Relaxed structures: Ru5Pt3

In Ru5Pt3, a fraction x of the Pt atoms was replaced by Ni. Every composition used one cell of 8 atoms with 3 of these sites, and the atoms and the lattice relaxed.

Ru5Pt3 (C2/m), relaxed in r2SCAN (VASP):
{"group": "C2/m", "cell": {"a": 9.432, "b": 5.414, "c": 4.725, "beta": 109.96}, "sites": [["Pt", "2b", 0, 0.5, 0], ["Pt", "4i", 0.2476, 0, 0.4923], ["Ru", "2a", 0, 0, 0], ["Ru", "4e", 0.25, 0.25, 0], ["Ru", "4h", 0, 0.2447, 0.5]]}

Ru5Pt3 (C2/m), relaxed in PBEsol (VASP):
{"group": "C2/m", "cell": {"a": 9.37, "b": 5.383, "c": 4.692, "beta": 109.89}, "sites": [["Pt", "2b", 0, 0.5, 0], ["Pt", "4i", 0.2476, 0, 0.4927], ["Ru", "2a", 0, 0, 0], ["Ru", "4e", 0.25, 0.25, 0], ["Ru", "4h", 0, 0.2451, 0.5]]}

Ru5NiPt2 (C2/m), relaxed in PBEsol (VASP):
{"group": "C2/m", "cell": {"a": 9.276, "b": 5.31, "c": 4.649, "beta": 110.25}, "sites": [["Ni", "2b", 0, 0.5, 0], ["Pt", "4i", 0.2498, 0, 0.4985], ["Ru", "2a", 0, 0, 0], ["Ru", "4e", 0.25, 0.25, 0], ["Ru", "4h", 0, 0.2511, 0.5]]}

Ru5Ni2Pt (Cm), relaxed in PBEsol (VASP):
{"group": "Cm", "cell": {"a": 9.168, "b": 5.227, "c": 4.583, "beta": 110.14}, "sites": [["Ni", "2a", 0.0023, 0.5, 0.0016], ["Ni", "2a", 0.2516, 0.5, 0.505], ["Pt", "2a", 0.2476, 0, 0.4988], ["Ru", "2a", 0.0008, 0, 0.9957], ["Ru", "4b", 0.2498, 0.2586, 0.0016], ["Ru", "4b", 0.4991, 0.2465, 0.4979]]}

Ru5Ni3 (C2/m), relaxed in PBEsol (VASP):
{"group": "C2/m", "cell": {"a": 8.981, "b": 5.184, "c": 4.495, "beta": 109.57}, "sites": [["Ni", "2b", 0, 0.5, 0], ["Ni", "4i", 0.2459, 0, 0.4948], ["Ru", "2a", 0, 0, 0], ["Ru", "4e", 0.25, 0.25, 0], ["Ru", "4h", 0, 0.2561, 0.5]]}
